Mn11In4Sn (P2/m)

The starting structure is that of Pt11In5 (P2/m), with Pt replaced by Mn, and the In on one of its sites replaced by Sn.

VASP relaxed the atoms and the lattice in PBE, with PBE PAW potentials (Mn_pv, In_d, Sn_d), a 520 eV cutoff, Gaussian smearing of 0.1 eV and 5×7×3 k-points along the computed cell's own vectors. The spins are collinear and spin–orbit coupling is left out, so no moment has an orbital part. An atom's moment is the part within a sphere round it, so the atoms' moments needn't add up to the cell's. In a test, such moments on V to Ni lay typically 0.2 to 0.4 μB from measured ordered moments. In a test, a search of spin orders like the one below ended with antiparallel spins for three in four known antiferromagnets, and with parallel ones for seven in eight ferromagnets.

Computing times, on virtual CPUs of a shared Intel Xeon server
Method | k-points | Work | Runs | Total CPU time
PBE (VASP) | 5×7×3 | 1 cell of 16 atoms, relaxed | 9 | 7.2 h
A total includes any relaxation, mostly from another method's geometry, and further runs for band edges, spin states, other properties or references, whose cells and meshes can differ.

The PBE formation energy is against the pure elements, each relaxed by the same method, and has no fitted corrections. In a test on known compounds, such values lay typically 0.05 eV per atom from measured enthalpies, and over 0.18 in one case of ten.

The crystal is monoclinic, P2/m (No. 10), with a = 5.632 Å, b = 3.968 Å, c = 11.369 Å, β = 94.2°. These and the sites are of the conventional cell, and the computed one has 16 atoms.

Element | Site | Position | Spin moment in PBE (μB)
Mn | 2m | 0.0143, 0, 0.7385 | 2.86
Mn | 1d | 1/2, 0, 0 | 3.16
Mn | 1g | 1/2, 0, 1/2 | −2.58
Mn | 2m | 0.4955, 0, 0.2588 | 3.07
Mn | 2n | 0.2481, 1/2, 0.6173 | −3.14
Mn | 2n | 0.2429, 1/2, 0.1327 | −3.30
Mn | 1c | 0, 0, 1/2 | 3.04
In | 2n | 0.2513, 1/2, 0.3774 | 0.00
In | 2n | 0.7248, 1/2, 0.1383 | −0.04
Sn | 1a | 0, 0, 0 | 0.03

Property | Method and value
Net spin moment of the 16-atom cell | PBE gives 2.70 μB
Formation energy | PBE gives 0.269 eV/atom
Volume | PBE gives 15.84 Å³ per atom

In PBE the state given has antiparallel spins that don't cancel, and no gap or one of under 0.1 eV. Its spins started with sizes of 4 μB on Mn. The crystal was first relaxed from a start with parallel spins, and two other patterns of signs were then tried at that geometry. The lower lay 33 meV per atom of Mn below the first state, so it was relaxed in its turn and is the one given. The first had parallel spins, with a net moment of 33.99 μB for this cell. An order that wasn't tried may lie lower. The relaxation kept the symmetry of the atoms and their starting spins. Any distortions of under 0.02 Å were then averaged out.

As the formation energy is positive, the crystal is unstable against its elements in this method.